Relaxed structures: IrPt2NiSi2

Hydrostatic pressure was applied to IrPt2NiSi2. The atoms and the lattice relaxed at each pressure.

IrPt2NiSi2 (R-3m), at 2 GPa, relaxed in LDA:
{"group": "R-3m", "cell": {"a": 3.344, "c": 26.59}, "sites": [["Ir", "3a", 0, 0, 0], ["Ni", "3b", 0, 0, 0.5], ["Pt", "6c", 0, 0, 0.4038], ["Si", "6c", 0, 0, 0.1193]]}

IrPt2NiSi2 (R-3m), at 4 GPa, relaxed in LDA:
{"group": "R-3m", "cell": {"a": 3.325, "c": 26.626}, "sites": [["Ir", "3a", 0, 0, 0], ["Ni", "3b", 0, 0, 0.5], ["Pt", "6c", 0, 0, 0.4039], ["Si", "6c", 0, 0, 0.1195]]}

IrPt2NiSi2 (R-3m), at 8 GPa, relaxed in LDA:
{"group": "R-3m", "cell": {"a": 3.289, "c": 26.708}, "sites": [["Ir", "3a", 0, 0, 0], ["Ni", "3b", 0, 0, 0.5], ["Pt", "6c", 0, 0, 0.4041], ["Si", "6c", 0, 0, 0.1199]]}
